Relaxed structures: WCr

Films of WCr with (110) faces were cut to different thicknesses. Each has the bulk's composition, and bare surfaces. The in-plane lattice was held at the bulk's, and all atoms relaxed.

The (110) surface of WCr (Pm-3m), 4.2 Å film, relaxed in r2SCAN:
4
Lattice="3.0107 0 0 0 4.2578 0 0 0 15.1177" pbc="T T F"
Cr 1.505 0 6.636
W 0 2.129 6.564
Cr 1.505 2.129 8.482
W 0 0 8.554

The (110) surface of WCr (Pm-3m), 4.2 Å film, relaxed in PBEsol:
4
Lattice="2.9949 0 0 0 4.2354 0 0 0 15.1177" pbc="T T F"
Cr 1.497 0 6.645
W 0 2.118 6.563
Cr 1.497 2.118 8.473
W 0 0 8.555

The (110) surface of WCr (Pm-3m), 6.4 Å film, relaxed in r2SCAN:
6
Lattice="3.0107 0 0 0 4.2578 0 0 0 17.2354" pbc="T T F"
W 0 2.129 6.531
Cr 1.505 0 6.59
W 0 0 8.618
Cr 1.505 2.129 8.618
Cr 1.505 0 10.645
W 0 2.129 10.704

The (110) surface of WCr (Pm-3m), 6.4 Å film, relaxed in PBEsol:
6
Lattice="2.9949 0 0 0 4.2354 0 0 0 17.2354" pbc="T T F"
W 0 2.118 6.537
Cr 1.497 0 6.606
W 0 0 8.618
Cr 1.497 2.118 8.618
Cr 1.497 0 10.63
W 0 2.118 10.699

The (110) surface of WCr (Pm-3m), 8.5 Å film, relaxed in r2SCAN:
8
Lattice="3.0107 0 0 0 4.2578 0 0 0 19.3531" pbc="T T F"
W 0 2.129 6.526
Cr 1.505 0 6.584
W 0 0 8.598
Cr 1.505 2.129 8.604
Cr 1.505 0 10.749
W 0 2.129 10.755
W 0 0 12.827
Cr 1.505 2.129 12.769

The (110) surface of WCr (Pm-3m), 8.5 Å film, relaxed in PBEsol:
8
Lattice="2.9949 0 0 0 4.2354 0 0 0 19.3531" pbc="T T F"
W 0 2.118 6.534
Cr 1.497 0 6.606
W 0 0 8.608
Cr 1.497 2.118 8.614
Cr 1.497 0 10.739
W 0 2.118 10.745
Cr 1.497 2.118 12.747
W 0 0 12.819

The (110) surface of WCr (Pm-3m), 10.6 Å film, relaxed in r2SCAN:
10
Lattice="3.0107 0 0 0 4.2578 0 0 0 21.4708" pbc="T T F"
W 0 2.129 6.529
Cr 1.505 0 6.586
W 0 0 8.594
Cr 1.505 2.129 8.6
Cr 1.505 0 10.735
W 0 2.129 10.735
W 0 0 12.877
Cr 1.505 2.129 12.871
Cr 1.505 0 14.884
W 0 2.129 14.942

The (110) surface of WCr (Pm-3m), 10.6 Å film, relaxed in PBEsol:
10
Lattice="2.9949 0 0 0 4.2354 0 0 0 21.4708" pbc="T T F"
W 0 2.118 6.542
Cr 1.497 0 6.615
W 0 0 8.606
Cr 1.497 2.118 8.612
Cr 1.497 0 10.735
W 0 2.118 10.735
W 0 0 12.864
Cr 1.497 2.118 12.858
Cr 1.497 0 14.856
W 0 2.118 14.929
